Relaxed structures: MgZnNF

In MgZnNF, every Zn atom was replaced by Cu, Cd or Hg. Each began in the structure of MgZnNF, and the atoms and the lattice relaxed within its symmetry.

MgCdNF (P3m1), held on the lattice of MgZnNF, relaxed in PBEsol (VASP):
{"group": "P3m1", "cell": {"a": 3.467, "c": 5.209}, "sites": [["Cd", "1a", 0, 0, 0.0295], ["F", "1b", "1/3", "2/3", 0.8388], ["Mg", "1b", "1/3", "2/3", 0.4691], ["N", "1a", 0, 0, 0.4232]]}
